Relaxed structures: YAlI

In YAlI, a fraction x of the Al atoms was replaced by Fe. Every composition used one cell of 12 atoms with 4 of these sites, and the atoms and the lattice relaxed.

YAlI (C2/m), relaxed in rev-vdW-DF2 (VASP):
{"group": "C2/m", "cell": {"a": 7.369, "b": 4.256, "c": 11.322, "beta": 90.01}, "sites": [["Al", "4i", 0.1667, 0.5, 0.9812], ["I", "4i", 0.1667, 0.5, 0.3522], ["Y", "4i", 0.0001, 0, 0.1801]]}

Y2AlFeI2 (Cm), spin-polarized, relaxed in rev-vdW-DF2 (VASP):
{"group": "Cm", "cell": {"a": 7.044, "b": 4.128, "c": 11.433, "beta": 90.21}, "sites": [["Al", "2a", 0.3344, 0, 0.0019], ["Fe", "2a", 0.1703, 0.5, 0.0005], ["I", "2a", 0.1663, 0.5, 0.3498], ["I", "2a", 0.3314, 0, 0.6494], ["Y", "2a", 0.0006, 0, 0.1667], ["Y", "2a", 0.4969, 0.5, 0.8316]]}

YFeI (C2/m), spin-polarized, relaxed in rev-vdW-DF2 (VASP):
{"group": "C2/m", "cell": {"a": 6.78, "b": 3.919, "c": 11.648, "beta": 90.01}, "sites": [["Fe", "4i", 0.1672, 0.5, 0.9959], ["I", "4i", 0.1667, 0.5, 0.3501], ["Y", "4i", 0.0002, 0, 0.1653]]}
